Relaxed structures: RuWO5

In RuWO5, one O atom in 20 (next to 2 Ru and 1 W) was replaced by P, S or Se. All runs used one cell of 28 atoms, in which the atoms and the lattice relaxed.

RuWO5 (Amm2), relaxed in r2SCAN+rVV10:
{"group": "Amm2", "cell": {"a": 3.725, "b": 3.899, "c": 12.3}, "sites": [["O", "2a", 0, 0, 0.1841], ["O", "2a", 0, 0, 0.4946], ["O", "2a", 0, 0, 0.8235], ["O", "2b", 0.5, 0, 0.3423], ["O", "2b", 0.5, 0, 0.6529], ["Ru", "2a", 0, 0, 0.6524], ["W", "2a", 0, 0, 0.3502]]}

RuWO5 (Amm2), relaxed in HSE06:
{"group": "Amm2", "cell": {"a": 3.706, "b": 3.9, "c": 12.291}, "sites": [["O", "2a", 0, 0, 0.1847], ["O", "2a", 0, 0, 0.4934], ["O", "2a", 0, 0, 0.823], ["O", "2b", 0.5, 0, 0.3427], ["O", "2b", 0.5, 0, 0.6529], ["Ru", "2a", 0, 0, 0.6532], ["W", "2a", 0, 0, 0.3501]]}

RuWO5 (Amm2), relaxed in HSEsol:
{"group": "Amm2", "cell": {"a": 3.689, "b": 3.877, "c": 12.2}, "sites": [["O", "2a", 0, 0, 0.1842], ["O", "2a", 0, 0, 0.4941], ["O", "2a", 0, 0, 0.8229], ["O", "2b", 0.5, 0, 0.3422], ["O", "2b", 0.5, 0, 0.6533], ["Ru", "2a", 0, 0, 0.6533], ["W", "2a", 0, 0, 0.35]]}

P substituting for O (next to 2 Ru and 1 W) in RuWO5 (Amm2), 1 in 20, relaxed in r2SCAN:
28
Lattice="1.867 -3.7248 -6.5927 -1.9736 3.7248 -6.5616 7.6818 0.0004 -0.0623" pbc="T T T"
O 2.781 0 -12.359
O 6.622 0 -12.373
W 0.872 -0.012 -11.913
W 4.696 0.012 -11.944
O 4.75 0.068 -10.156
O 0.847 -0.067 -10.125
Ru 1.041 -0.01 -8.185
Ru 4.588 0.01 -8.214
O 4.532 -1.895 -8.053
O 1.1 -1.901 -7.953
O 1.099 1.896 -8.025
O 4.532 1.902 -7.98
P 6.659 0 -7.722
O 2.823 0 -7.085
O 6.669 -1.823 -5.398
O 6.688 1.824 -5.399
O 2.847 -1.902 -5.329
O 2.828 1.902 -5.329
O 0.904 -0.008 -5.176
O 4.774 0.008 -5.207
W 2.839 0 -5.124
W 6.681 0 -5.005
O 2.854 0 -3.323
O 6.696 0 -3.254
Ru 2.87 0 -1.36
Ru 6.711 0 -1.303
O 0.956 -0.202 -0.852
O 4.792 0.202 -0.884

P substituting for O (next to 2 Ru and 1 W) in RuWO5 (Amm2), 1 in 20, relaxed in PBEsol:
28
Lattice="1.866 -3.721 -6.5624 -1.9722 3.721 -6.5313 7.6772 0.0005 -0.0623" pbc="T T T"
O 2.779 0 -12.312
O 6.618 0 -12.322
W 0.871 -0.011 -11.867
W 4.695 0.011 -11.898
O 0.845 -0.059 -10.067
O 4.749 0.06 -10.099
Ru 4.577 0.009 -8.176
Ru 1.049 -0.009 -8.147
O 4.539 -1.887 -8.008
O 1.089 1.887 -7.98
O 1.09 -1.893 -7.914
O 4.54 1.893 -7.942
P 6.656 0 -7.67
O 2.822 0 -7.081
O 6.665 -1.825 -5.375
O 6.684 1.825 -5.375
O 2.846 -1.893 -5.307
O 2.827 1.893 -5.307
O 4.769 0.008 -5.18
O 0.906 -0.008 -5.149
W 2.838 0 -5.096
W 6.677 0 -4.991
O 2.852 0 -3.292
O 6.692 0 -3.23
Ru 2.868 0 -1.354
Ru 6.707 0 -1.305
O 0.956 -0.19 -0.852
O 4.788 0.191 -0.883

P substituting for O (next to 2 Ru and 1 W) in RuWO5 (Amm2), 1 in 20, relaxed in r2SCAN+rVV10:
28
Lattice="1.8642 -3.719 -6.57 -1.9705 3.719 -6.5389 7.6706 0.0008 -0.0622" pbc="T T T"
O 2.777 0 -12.314
O 6.612 0.001 -12.326
W 0.871 -0.012 -11.874
W 4.69 0.013 -11.905
O 0.847 -0.065 -10.085
O 4.743 0.066 -10.117
Ru 1.045 -0.009 -8.153
Ru 4.576 0.01 -8.181
O 4.519 -1.892 -8.019
O 1.105 1.892 -7.991
O 1.105 -1.898 -7.92
O 4.52 1.898 -7.948
P 6.65 0.001 -7.696
O 2.819 0 -7.068
O 6.659 -1.821 -5.384
O 6.679 1.822 -5.384
O 2.844 -1.897 -5.319
O 2.823 1.897 -5.318
O 0.904 -0.008 -5.164
O 4.766 0.009 -5.195
W 2.835 0 -5.106
W 6.672 0.001 -4.993
O 2.85 0 -3.308
O 6.686 0.001 -3.241
Ru 2.866 0 -1.352
Ru 6.702 0.001 -1.298
O 0.955 -0.211 -0.853
O 4.785 0.211 -0.884

P substituting for O (next to 2 Ru and 1 W) in RuWO5 (Amm2), 1 in 20, relaxed in HSE06:
28
Lattice="1.868 -3.7076 -6.5523 -1.974 3.7076 -6.5212 7.6838 0 -0.0623" pbc="T T T"
O 2.782 0 -12.282
O 6.624 0 -12.291
W 4.7 0.012 -11.867
W 0.871 -0.012 -11.836
O 0.845 -0.073 -10.062
O 4.755 0.073 -10.094
Ru 4.61 0.009 -8.156
Ru 1.021 -0.009 -8.126
O 4.577 -1.904 -7.995
O 1.057 1.904 -7.967
O 1.059 -1.908 -7.895
O 4.576 1.908 -7.923
P 6.661 0 -7.687
O 2.825 0 -7.037
O 6.671 -1.815 -5.383
O 6.689 1.815 -5.383
O 2.849 -1.897 -5.289
O 2.829 1.897 -5.289
O 0.899 -0.007 -5.157
O 4.78 0.007 -5.188
W 2.84 0 -5.103
W 6.683 0 -4.978
O 2.855 0 -3.314
O 6.697 0 -3.24
Ru 2.871 0 -1.338
Ru 6.713 0 -1.285
O 0.955 -0.162 -0.852
O 4.794 0.162 -0.883

S substituting for O (next to 2 Ru and 1 W) in RuWO5 (Amm2), 1 in 20, relaxed in r2SCAN (doubtful: the cells may differ in a second way, such as a distortion that only some of them made, so their differences needn't come from the stated change):
28
Lattice="1.9944 -3.7087 -6.1908 -2.1269 3.6748 -6.1475 8.2436 0.0002 -0.0467" pbc="T T T"
O 3.042 -0.034 -11.47
O 7.111 -0.023 -11.381
W 5.287 -0.017 -11.175
W 1.236 -0.036 -11.143
O 1.306 -0.025 -9.351
O 5.015 -0.006 -9.404
O 4.959 -1.884 -7.407
Ru 1.122 -0.032 -7.427
Ru 4.953 -0.03 -7.443
O 1.14 1.846 -7.37
O 1.071 -1.886 -7.342
S 7.16 0.154 -7.291
O 4.898 1.842 -7.333
O 3.038 -0.047 -6.891
O 0.926 0.005 -5.233
O 4.963 -0.045 -5.222
O 7.147 -1.81 -5.058
O 2.981 -1.891 -5.033
O 3.029 1.838 -5.041
W 2.707 -0.015 -4.931
W 6.744 -0.005 -4.889
O 7.077 1.839 -4.946
O 2.875 -0.018 -3.161
O 6.947 -0.024 -3.122
Ru 3.074 -0.008 -1.206
Ru 7.168 -0.006 -1.164
O 1.009 -0.109 -0.761
O 5.123 0.106 -0.8

S substituting for O (next to 2 Ru and 1 W) in RuWO5 (Amm2), 1 in 20, relaxed in PBEsol (doubtful: the cells may differ in a second way, such as a distortion that only some of them made, so their differences needn't come from the stated change):
28
Lattice="1.9685 -3.7585 -6.158 -2.105 3.6341 -6.0629 8.1511 0.0016 -0.0426" pbc="T T T"
O 3.016 -0.114 -11.343
O 7.063 -0.125 -11.287
W 5.215 -0.108 -11.078
W 1.183 -0.119 -11.012
O 4.984 -0.056 -9.298
O 1.26 -0.089 -9.214
O 4.967 -1.956 -7.361
Ru 4.925 -0.125 -7.353
O 0.977 -1.96 -7.292
Ru 1.085 -0.136 -7.316
S 7.083 0.481 -7.287
O 1.134 1.782 -7.233
O 4.828 1.774 -7.222
O 3.016 -0.101 -6.823
O 0.851 -0.054 -5.175
O 4.917 -0.111 -5.195
O 7.085 -1.848 -5.133
O 2.925 -1.928 -4.993
O 2.986 1.799 -4.95
W 2.669 -0.058 -4.892
W 6.726 -0.047 -4.881
O 6.996 1.815 -4.812
O 2.837 -0.07 -3.112
O 6.888 -0.11 -3.102
Ru 3.037 -0.028 -1.187
Ru 7.072 -0.033 -1.159
O 0.992 -0.104 -0.763
O 5.047 0.065 -0.82

S substituting for O (next to 2 Ru and 1 W) in RuWO5 (Amm2), 1 in 20, relaxed in r2SCAN+rVV10 (doubtful: the cells may differ in a second way, such as a distortion that only some of them made, so their differences needn't come from the stated change):
28
Lattice="1.975 -3.7455 -6.1672 -2.1239 3.63 -6.081 8.1962 -0.0016 -0.0349" pbc="T T T"
O 3.02 -0.108 -11.368
O 7.063 -0.109 -11.286
W 5.235 -0.096 -11.091
W 1.204 -0.11 -11.041
O 1.29 -0.083 -9.251
O 4.962 -0.041 -9.328
O 4.978 -1.945 -7.372
Ru 4.925 -0.115 -7.365
O 1 -1.949 -7.311
Ru 1.09 -0.123 -7.345
S 7.109 0.413 -7.303
O 1.155 1.783 -7.262
O 4.835 1.774 -7.228
O 3.015 -0.104 -6.823
O 4.937 -0.114 -5.185
O 0.868 -0.04 -5.172
O 7.115 -1.834 -5.138
O 2.926 -1.929 -5.002
O 3 1.798 -4.966
W 2.666 -0.056 -4.893
W 6.73 -0.043 -4.877
O 7.004 1.818 -4.826
O 2.859 -0.069 -3.126
O 6.929 -0.11 -3.11
Ru 3.074 -0.028 -1.189
Ru 7.123 -0.033 -1.151
O 1.011 -0.105 -0.754
O 5.094 0.074 -0.81

S substituting for O (next to 2 Ru and 1 W) in RuWO5 (Amm2), 1 in 20, relaxed in HSE06 (doubtful: the cells may differ in a second way, such as a distortion that only some of them made, so their differences needn't come from the stated change):
28
Lattice="2.0041 -3.6876 -6.166 -2.137 3.6435 -6.1167 8.2798 -0.0017 -0.0466" pbc="T T T"
O 3.051 -0.052 -11.422
O 7.109 -0.027 -11.34
W 1.259 -0.049 -11.086
W 5.306 -0.029 -11.117
O 5.049 -0.016 -9.361
O 1.32 -0.033 -9.309
O 5.008 -1.887 -7.373
Ru 1.134 -0.043 -7.376
Ru 4.983 -0.043 -7.389
O 1.062 -1.887 -7.317
S 7.197 0.195 -7.251
O 1.143 1.829 -7.336
O 4.934 1.827 -7.296
O 3.059 -0.061 -6.858
O 4.983 -0.053 -5.203
O 0.938 -0.005 -5.213
O 7.151 -1.802 -5.053
O 2.984 -1.891 -5.007
O 3.031 1.819 -5.019
W 2.706 -0.026 -4.919
W 6.75 -0.01 -4.876
O 7.077 1.831 -4.91
O 2.897 -0.021 -3.161
O 6.986 -0.034 -3.124
Ru 3.099 -0.01 -1.2
Ru 7.197 -0.008 -1.16
O 5.163 0.09 -0.796
O 1.031 -0.096 -0.746

Se substituting for O (next to 2 Ru and 1 W) in RuWO5 (Amm2), 1 in 20, relaxed in r2SCAN (doubtful: the cells may differ in a second way, such as a distortion that only some of them made, so their differences needn't come from the stated change):
28
Lattice="2.031 -3.7729 -6.1934 -2.1331 3.6081 -6.0625 8.3366 0.0037 -0.0661" pbc="T T T"
O 2.937 -0.185 -11.387
O 7.16 -0.147 -11.311
W 0.655 -0.165 -11.061
W 4.747 -0.154 -11.13
O 1.02 -0.142 -9.303
O 4.736 -0.085 -9.34
Se 7.192 0.549 -7.528
O 5.073 -1.987 -7.412
Ru 1.105 -0.183 -7.358
Ru 4.945 -0.177 -7.407
O 1.036 -1.993 -7.336
O 1.185 1.728 -7.253
O 4.917 1.731 -7.238
O 3.019 -0.08 -6.825
O 7.212 -1.874 -5.198
O 1.051 -0.105 -5.17
O 5.217 -0.123 -5.242
O 3.082 -1.918 -5.044
W 3.437 -0.08 -4.92
W 7.606 -0.079 -4.916
O 3.094 1.801 -4.947
O 7.222 1.751 -4.876
O 7.449 -0.158 -3.149
O 3.306 -0.082 -3.144
Ru 3.158 -0.044 -1.192
Ru 7.27 -0.045 -1.177
O 1.05 -0.097 -0.754
O 5.225 0.059 -0.821

Se substituting for O (next to 2 Ru and 1 W) in RuWO5 (Amm2), 1 in 20, relaxed in PBEsol (doubtful: the cells may differ in a second way, such as a distortion that only some of them made, so their differences needn't come from the stated change):
28
Lattice="2.0084 -3.7822 -6.1548 -2.112 3.6128 -6.0231 8.2388 -0.0021 -0.0637" pbc="T T T"
O 2.877 -0.196 -11.303
O 7.034 -0.158 -11.256
W 4.711 -0.163 -11.06
W 0.648 -0.167 -10.989
O 4.698 -0.108 -9.262
O 0.958 -0.144 -9.216
Se 7.097 0.619 -7.486
O 1.009 -2.004 -7.291
O 5.037 -2.001 -7.349
Ru 1.066 -0.192 -7.292
Ru 4.892 -0.192 -7.342
O 1.155 1.727 -7.191
O 4.871 1.728 -7.189
O 2.973 -0.089 -6.798
O 7.124 -1.89 -5.167
O 5.193 -0.125 -5.214
O 1.058 -0.114 -5.148
O 3.053 -1.928 -5.013
W 3.389 -0.083 -4.893
W 7.49 -0.083 -4.907
O 3.058 1.788 -4.916
O 7.139 1.756 -4.834
O 7.361 -0.164 -3.128
O 3.274 -0.089 -3.107
Ru 3.131 -0.048 -1.175
Ru 7.198 -0.05 -1.18
O 1.048 -0.106 -0.773
O 5.177 0.045 -0.833

Se substituting for O (next to 2 Ru and 1 W) in RuWO5 (Amm2), 1 in 20, relaxed in r2SCAN+rVV10 (doubtful: the cells may differ in a second way, such as a distortion that only some of them made, so their differences needn't come from the stated change):
28
Lattice="2.0181 -3.7756 -6.1722 -2.1164 3.5998 -6.0341 8.2766 0.0033 -0.0679" pbc="T T T"
O 2.908 -0.197 -11.333
O 7.092 -0.154 -11.261
W 4.724 -0.161 -11.087
W 0.655 -0.171 -11.013
O 1.031 -0.15 -9.259
O 4.708 -0.088 -9.299
Se 7.145 0.572 -7.538
O 5.042 -1.996 -7.384
Ru 4.92 -0.188 -7.373
O 1.027 -2.002 -7.31
Ru 1.098 -0.195 -7.319
O 1.181 1.718 -7.208
O 4.882 1.722 -7.198
O 3.003 -0.083 -6.8
O 7.159 -1.877 -5.201
O 5.2 -0.131 -5.213
O 1.054 -0.11 -5.148
O 3.058 -1.921 -5.032
W 3.412 -0.082 -4.898
W 7.54 -0.081 -4.909
O 7.161 1.746 -4.856
O 3.077 1.793 -4.92
O 7.392 -0.172 -3.143
O 3.276 -0.094 -3.124
Ru 3.13 -0.048 -1.182
Ru 7.218 -0.048 -1.175
O 1.042 -0.101 -0.759
O 5.185 0.054 -0.83

Se substituting for O (next to 2 Ru and 1 W) in RuWO5 (Amm2), 1 in 20, relaxed in HSEsol (doubtful: the cells may differ in a second way, such as a distortion that only some of them made, so their differences needn't come from the stated change):
28
Lattice="2.0059 -3.7377 -6.1181 -2.1129 3.566 -5.9856 8.2437 0.0023 -0.0611" pbc="T T T"
O 2.894 -0.192 -11.232
O 7.054 -0.154 -11.171
W 4.69 -0.166 -10.992
W 0.632 -0.174 -10.921
O 0.989 -0.142 -9.178
O 4.711 -0.09 -9.222
Se 7.116 0.579 -7.44
O 5.028 -1.969 -7.313
Ru 4.908 -0.189 -7.298
O 1.01 -1.974 -7.242
Ru 1.082 -0.195 -7.25
O 1.152 1.696 -7.149
O 4.885 1.695 -7.139
O 2.988 -0.08 -6.742
O 7.125 -1.861 -5.153
O 5.174 -0.132 -5.182
O 1.039 -0.115 -5.113
O 3.044 -1.905 -4.987
W 3.401 -0.086 -4.863
W 7.51 -0.086 -4.862
O 3.053 1.773 -4.88
O 7.13 1.733 -4.805
O 7.353 -0.159 -3.115
O 3.261 -0.087 -3.105
Ru 3.119 -0.035 -1.166
Ru 7.191 -0.037 -1.153
O 5.164 0.042 -0.819
O 1.035 -0.091 -0.748
